Relaxed structures: FeCoNi2

Films of FeCoNi2 with (10-10) faces were cut to different thicknesses. Each has the bulk's composition, and bare surfaces. The in-plane lattice was held at the bulk's, and all atoms relaxed.

FeCoNi2 (P-3m1), spin-polarized, relaxed in PBEsol:
{"group": "P-3m1", "cell": {"a": 2.46, "c": 8.068}, "sites": [["Co", "1b", 0, 0, 0.5], ["Fe", "1a", 0, 0, 0], ["Ni", "2d", "1/3", "2/3", 0.2517]]}

The (10-10) surface of FeCoNi2 (P-3m1), 4.3 Å film, spin-polarized, relaxed in PBEsol:
8
Lattice="2.4601 0 0 0 8.068 0 0 0 16.5509" pbc="T T F"
Ni 0 2.037 6.78
Fe 1.23 0.011 7.213
Co 1.23 4.031 7.295
Ni 0 6.052 7.708
Ni 1.23 2.016 8.843
Co 0 4.037 9.256
Fe 0 8.057 9.338
Ni 1.23 6.031 9.77

The (10-10) surface of FeCoNi2 (P-3m1), 6.4 Å film, spin-polarized, relaxed in PBEsol:
12
Lattice="2.4601 0 0 0 8.068 0 0 0 18.6815" pbc="T T F"
Ni 0 2.064 6.628
Fe 1.23 0.025 7.18
Co 1.23 4.045 7.308
Ni 0 6.066 7.838
Ni 1.23 2.017 8.694
Fe 0 0 9.341
Co 0 4.034 9.341
Ni 1.23 6.051 9.987
Ni 0 2.002 10.843
Co 1.23 4.023 11.373
Fe 1.23 8.043 11.501
Ni 0 6.004 12.053

The (10-10) surface of FeCoNi2 (P-3m1), 8.5 Å film, spin-polarized, relaxed in PBEsol:
16
Lattice="2.4601 0 0 0 8.068 0 0 0 20.812" pbc="T T F"
Ni 0 2.078 6.625
Fe 1.23 0.031 7.177
Co 1.23 4.055 7.325
Ni 0 6.072 7.835
Ni 1.23 2.02 8.683
Co 0 4.045 9.349
Fe 0 8.06 9.322
Ni 1.23 6.043 10.007
Ni 0 2.025 10.805
Fe 1.23 0.008 11.49
Co 1.23 4.023 11.463
Ni 0 6.048 12.129
Ni 1.23 1.996 12.977
Co 0 4.013 13.487
Fe 0 8.037 13.635
Ni 1.23 5.99 14.187
